Computed properties of Au2In2SnSb (Amm2)

Au2In2SnSb was built from AuInSn (Amm2; itself made from AuIn2 by substitution) by replacing 50% of the Sn by Sb in an ordered pattern.

How was it computed?
Structure relaxed by r2SCAN in the program VASP. Relaxed separately: PBEsol (VASP) and the machine-learned potential MACE-MPA-0.

Computing times, on virtual CPUs of a shared AMD EPYC server
Method | k-points | One run
r2SCAN (VASP) | 7×4×4 | not given
r2SCAN (GPAW) | 7×4×4 | 23 min on 8 CPUs
PBEsol (VASP) | 7×4×4 | not given
SCAN (VASP) | 7×4×4 | not given
MACE-MPA-0 | n/a | under 1 s on 1 CPU
One run is the wall time to compute the 12-atom cell from scratch, at fixed geometry with those k-points, plus any analysis of its bands, orbitals and charges, which differs between methods.

The density of states is a broadened average over interpolated bands, and can be 20% or more from the value at the Fermi level itself.

What does the calculation predict?
Formation energy (eV/atom): r2SCAN gives −0.137, PBEsol gives −0.151, MACE-MPA-0 gives −0.159
Volume per atom (Å³): r2SCAN gives 24.85, PBEsol gives 24.32, MACE-MPA-0 gives 25.84
Bulk modulus (GPa): MACE-MPA-0 gives 60
Density of states within 0.4 eV of E_F (states/eV per atom): r2SCAN gives 0.37, PBEsol gives 0.40

It has no band gap in r2SCAN.

What is known of its stability?
At 0 K, MACE-MPA-0 finds no imaginary vibration in a supercell of 24 atoms.

Where are the atoms?
Orthorhombic, Amm2 (No. 38), with a = 4.725 Å, b = 9.489 Å, c = 13.302 Å
In 2a (0, 0, 0.3728), 2a (0, 0, 0.1274), 4e (1/2, 0.248, 0.3753)
Sb 4e (1/2, 0.249, 0.1243)
Sn 2a (0, 0, 0.8768), 2a (0, 0, 0.6238)
Au 4d (0, 0.248, 0.2540), 2b (1/2, 0, 0.9978), 2b (1/2, 0, 0.4944)